Relaxed structures: KScSeTe

In KScSeTe, a fraction x of the Se atoms was replaced by S. Every composition used one cell of 12 atoms with 3 of these sites, and the atoms and the lattice relaxed.

KScSeTe (R3m), relaxed in LDA (GPAW):
{"group": "R3m", "cell": {"a": 4.023, "c": 22.979}, "sites": [["K", "3a", 0, 0, 0.9999], ["Sc", "3a", 0, 0, 0.5118], ["Se", "3a", 0, 0, 0.2387], ["Te", "3a", 0, 0, 0.7717]]}

KScSeTe (started in R3m), relaxed in TM (VASP):
{"group": "Cm", "cell": {"a": 7.108, "b": 4.102, "c": 8.173, "beta": 106.84}, "sites": [["K", "2a", 0.0001, 0, 0.9999], ["Sc", "2a", 0.0115, 0.5, 0.5348], ["Se", "2a", 0.2384, 0, 0.7153], ["Te", "2a", 0.2722, 0.5, 0.3165]]}

KScSeTe (started in R3m), relaxed in optB88-vdW (CP2K):
{"group": "Cm", "cell": {"a": 7.173, "b": 4.142, "c": 8.182, "beta": 107.0}, "sites": [["K", "2a", 0.4992, 0.5, 0], ["Sc", "2a", 0.4891, 0, 0.4659], ["Se", "2a", 0.2615, 0.5, 0.2841], ["Te", "2a", 0.228, 0, 0.6834]]}

K3Sc3Se2STe3 (Cm), relaxed in PBEsol (our DFT code):
{"group": "Cm", "cell": {"a": 7.014, "b": 12.149, "c": 8.115, "beta": 106.76}, "sites": [["K", "2a", 0.0064, 0, 0.9993], ["K", "4b", 0.4952, 0.1632, 0.9963], ["S", "2a", 0.235, 0, 0.7043], ["Sc", "2a", 0.0042, 0.5, 0.538], ["Sc", "4b", 0.0173, 0.1624, 0.5392], ["Se", "4b", 0.239, 0.3336, 0.7167], ["Te", "2a", 0.2701, 0.5, 0.318], ["Te", "4b", 0.2739, 0.169, 0.318]]}

K3Sc3Se2STe3 (Cm), relaxed in LDA (GPAW):
{"group": "Cm", "cell": {"a": 6.917, "b": 11.981, "c": 7.964, "beta": 106.85}, "sites": [["K", "2a", 0.493, 0.5, 0.0011], ["K", "4b", 0.0051, 0.3371, 0.0039], ["S", "2a", 0.2641, 0.5, 0.2931], ["Sc", "2a", 0.4954, 0, 0.4619], ["Sc", "4b", 0.4827, 0.3374, 0.4604], ["Se", "4b", 0.2603, 0.1664, 0.281], ["Te", "2a", 0.2304, 0, 0.6845], ["Te", "4b", 0.2271, 0.3309, 0.6845]]}

K3Sc3Se2STe3 (Cm), relaxed in TM (VASP):
{"group": "Cm", "cell": {"a": 7.054, "b": 12.222, "c": 8.134, "beta": 106.84}, "sites": [["K", "2a", 0.4935, 0.5, 0.001], ["K", "4b", 0.0058, 0.3373, 0.0039], ["S", "2a", 0.2642, 0.5, 0.2934], ["Sc", "2a", 0.4954, 0, 0.4629], ["Sc", "4b", 0.4821, 0.3372, 0.461], ["Se", "4b", 0.2606, 0.1663, 0.2818], ["Te", "2a", 0.2297, 0, 0.683], ["Te", "4b", 0.2268, 0.3309, 0.6833]]}

K3Sc3Se2STe3 (Cm), relaxed in optB88-vdW (CP2K):
{"group": "Cm", "cell": {"a": 7.119, "b": 12.33, "c": 8.138, "beta": 106.96}, "sites": [["K", "2a", 0.4924, 0.5, 0.0012], ["K", "4b", 0.0055, 0.3375, 0.0036], ["S", "2a", 0.2646, 0.5, 0.2945], ["Sc", "2a", 0.4958, 0, 0.4631], ["Sc", "4b", 0.483, 0.3375, 0.4618], ["Se", "4b", 0.2602, 0.1664, 0.2808], ["Te", "2a", 0.2295, 0, 0.683], ["Te", "4b", 0.2267, 0.3312, 0.6829]]}

K3Sc3SeS2Te3 (Cm), relaxed in PBEsol (our DFT code):
{"group": "Cm", "cell": {"a": 6.959, "b": 12.053, "c": 8.071, "beta": 106.72}, "sites": [["K", "2a", 0.323, 0, 0.9924], ["K", "4b", 0.3355, 0.3295, 0.9953], ["S", "4b", 0.0694, 0.1669, 0.7078], ["Sc", "2a", 0.3562, 0.5, 0.5431], ["Sc", "4b", 0.3431, 0.1709, 0.5419], ["Se", "2a", 0.0733, 0.5, 0.7198], ["Te", "2a", 0.1086, 0, 0.3182], ["Te", "4b", 0.1048, 0.3358, 0.3182]]}

KScSTe (R3m), relaxed in r2SCAN (our DFT code):
{"group": "R3m", "cell": {"a": 4.045, "c": 23.24}, "sites": [["K", "3a", 0, 0, 0.9972], ["S", "3a", 0, 0, 0.2371], ["Sc", "3a", 0, 0, 0.5149], ["Te", "3a", 0, 0, 0.7731]]}

KScSTe (R3m), relaxed in PBEsol (our DFT code):
{"group": "R3m", "cell": {"a": 3.984, "c": 23.072}, "sites": [["K", "3a", 0, 0, 0.0029], ["S", "3a", 0, 0, 0.7629], ["Sc", "3a", 0, 0, 0.4848], ["Te", "3a", 0, 0, 0.2272]]}

KScSTe (R3m), relaxed in LDA (GPAW):
{"group": "R3m", "cell": {"a": 3.931, "c": 22.644}, "sites": [["K", "3a", 0, 0, 0.0029], ["S", "3a", 0, 0, 0.7622], ["Sc", "3a", 0, 0, 0.4847], ["Te", "3a", 0, 0, 0.228]]}

KScSTe (started in R3m), relaxed in TM (VASP):
{"group": "Cm", "cell": {"a": 6.942, "b": 4.009, "c": 8.048, "beta": 106.73}, "sites": [["K", "2a", 0.0032, 0, 0.0088], ["S", "2a", 0.2623, 0.5, 0.287], ["Sc", "2a", 0.4847, 0, 0.4548], ["Te", "2a", 0.2276, 0, 0.6828]]}

KScSTe (started in R3m), relaxed in optB88-vdW (CP2K):
{"group": "Cm", "cell": {"a": 7.003, "b": 4.043, "c": 8.047, "beta": 106.86}, "sites": [["K", "2a", 0.4968, 0.5, 0.9912], ["S", "2a", 0.2376, 0, 0.7128], ["Sc", "2a", 0.0152, 0.5, 0.5449], ["Te", "2a", 0.2726, 0.5, 0.3177]]}
